Relaxed structures: Co4Ru5

A uniaxial stress strained Co4Ru5 along [110]. Positive strain is tensile. Indices refer to the conventional cell of the ordered crystal (I4/mmm). On the cubic axes of the simpler crystal in which Co and Ru aren't told apart, [110] is of the type <100>. The atoms and the rest of the lattice relaxed, so that the only stress is the imposed one.

Co4Ru5 (I4/mmm), relaxed in r2SCAN (VASP):
{"group": "I4/mmm", "cell": {"a": 7.711, "c": 3.662}, "sites": [["Co", "8i", 0, 0.3363, 0], ["Ru", "2a", 0, 0, 0], ["Ru", "8h", 0.1694, 0.1694, 0.5]]}

Co4Ru5 (I4/mmm), -1% uniaxial strain along [110], relaxed in r2SCAN (VASP):
{"group": "Fmmm", "cell": {"a": 3.674, "b": 10.796, "c": 10.937}, "sites": [["Co", "16m", 0, 0.1683, 0.1682], ["Ru", "4a", 0, 0, 0], ["Ru", "8h", 0, 0.1693, 0.5], ["Ru", "8i", 0, 0, 0.3305]]}

Co4Ru5 (I4/mmm), -1% uniaxial strain along [110], relaxed in PBEsol (GPAW):
{"group": "Fmmm", "cell": {"a": 3.657, "b": 10.755, "c": 10.897}, "sites": [["Co", "16m", 0, 0.168, 0.1679], ["Ru", "4a", 0, 0, 0], ["Ru", "8h", 0, 0.1691, 0.5], ["Ru", "8i", 0, 0, 0.3307]]}

Co4Ru5 (I4/mmm), +1% uniaxial strain along [110], relaxed in r2SCAN (VASP):
{"group": "Fmmm", "cell": {"a": 3.651, "b": 10.874, "c": 11.014}, "sites": [["Co", "16m", 0, 0.1681, 0.168], ["Ru", "4a", 0, 0, 0], ["Ru", "8h", 0, 0.1693, 0.5], ["Ru", "8i", 0, 0, 0.3305]]}

Co4Ru5 (I4/mmm), +1% uniaxial strain along [110], relaxed in PBEsol (GPAW):
{"group": "Fmmm", "cell": {"a": 3.635, "b": 10.833, "c": 10.973}, "sites": [["Co", "16m", 0, 0.1679, 0.1677], ["Ru", "4a", 0, 0, 0], ["Ru", "8h", 0, 0.169, 0.5], ["Ru", "8i", 0, 0, 0.3308]]}

Co4Ru5 (I4/mmm), +2% uniaxial strain along [110], relaxed in r2SCAN (VASP):
{"group": "Fmmm", "cell": {"a": 3.64, "b": 10.844, "c": 11.123}, "sites": [["Co", "16m", 0, 0.1681, 0.1678], ["Ru", "4a", 0, 0, 0], ["Ru", "8h", 0, 0.1692, 0.5], ["Ru", "8i", 0, 0, 0.3303]]}

Co4Ru5 (I4/mmm), +2% uniaxial strain along [110], relaxed in PBEsol (GPAW):
{"group": "Fmmm", "cell": {"a": 3.625, "b": 10.803, "c": 11.081}, "sites": [["Co", "16m", 0, 0.1679, 0.1675], ["Ru", "4a", 0, 0, 0], ["Ru", "8h", 0, 0.1689, 0.5], ["Ru", "8i", 0, 0, 0.3307]]}

Co4Ru5 (I4/mmm), +2% uniaxial strain along [110], other dimensions held, relaxed in r2SCAN (VASP):
{"group": "Fmmm", "cell": {"a": 3.662, "b": 10.905, "c": 11.123}, "sites": [["Co", "16m", 0, 0.1678, 0.1676], ["Ru", "4a", 0, 0, 0], ["Ru", "8h", 0, 0.1692, 0.5], ["Ru", "8i", 0, 0, 0.3304]]}

Co4Ru5 (I4/mmm), +2% uniaxial strain along [110], other dimensions held, relaxed in PBEsol (GPAW):
{"group": "Fmmm", "cell": {"a": 3.646, "b": 10.864, "c": 11.081}, "sites": [["Co", "16m", 0, 0.1676, 0.1673], ["Ru", "4a", 0, 0, 0], ["Ru", "8h", 0, 0.1689, 0.5], ["Ru", "8i", 0, 0, 0.3307]]}
